Sc3TiO (Pm-3m)

This crystal was built from Sc3SnO (Pm-3m) by replacing Sn by Ti.

How was it computed?
The geometry is from r2SCAN (our DFT code, 500 eV cutoff) under symmetry constraints. Values from the hybrid HSE06 (our DFT code) and PBEsol (our DFT code) follow a separate relaxation.

Computing times, on virtual CPUs of a shared AMD EPYC server
Method | k-points | One run
r2SCAN (our DFT code) | 8×8×8 | 41 s on 1 CPU
r2SCAN (VASP) | 8×8×8 | not given
PBEsol (our DFT code) | 8×8×8 | 24 s on 1 CPU
MGGAC (VASP) | 8×8×8 | not given
r2SCAN+SOC (VASP) | 8×8×8 | not given
SCAN (VASP) | 8×8×8 | not given
HSE06 (our DFT code) | 7×7×7 | 47 s on 4 CPUs
PBEsol+DMFT (w2dynamics) | 14×14×14 | not given
One run is the wall time to compute the 5-atom cell from scratch, at fixed geometry with those k-points, plus any analysis of its bands, orbitals and charges, which differs between methods. DMFT's k-points and times are for primitive cells, which can have fewer atoms, and one run covers its bands and all the iterations of its loop.

r2SCAN tends to overstate a metal's moments. HSE06 tends to make a metal's bands too wide and its moments too large, so a GGA is often nearer to measurement. Bulk Sc3TiO was computed with parallel spins. At its relaxed geometry under PBEsol, one antiparallel start ends about 15 meV per magnetic atom lower, so the moment, gap and stability given are not the ground state's. That test may not hold for r2SCAN, which finds much larger moments.

Where are the atoms?
The crystal is cubic (Pm-3m). Its primitive cell in POSCAR format:
Sc3TiO
1.0
4.472 0 0
0 4.472 0
0 0 4.472
O Sc Ti
1 3 1
Direct
0.5 0.5 0.5
0 0.5 0.5
0.5 0 0.5
0.5 0.5 0
0 0 0

What does the calculation predict?
Formation energy (eV/atom): r2SCAN gives −1.241, HSE06 gives −1.198, PBEsol gives −1.149
Spin moment per atom (μB): r2SCAN gives 0.65, HSE06 gives 0.69, PBEsol gives 0.39
Volume per atom (Å³): r2SCAN gives 17.89, HSE06 gives 17.99, PBEsol gives 17.06
Bulk modulus (GPa): HSE06 gives 94, PBEsol gives 95

It has no band gap in r2SCAN, and the states at the Fermi level are mainly Sc d and Ti d. It has none in HSE06 either. LDA in the program VASP disagrees on the spin moment per atom, giving 0.00 μB. Local-orbital LDA in the program CP2K has no result, as it failed a test of convergence. Dynamical mean-field theory (PBEsol+DMFT in w2dynamics; U = 4.6 eV and J = 0.57 eV on Ti d; a static U of 8 eV on O p) describes the paramagnet at 600 K. Such results depend on U and J, and some true Mott insulators stay metals. The paramagnet is a metal whose quasiparticles are damped, so its mass enhancement is rough. It has a mass enhancement of 1.5 and unscreened d moments of up to 1.1 μB.

What is known of its stability?
At 0 K, PBEsol finds no imaginary vibration at the zone centre.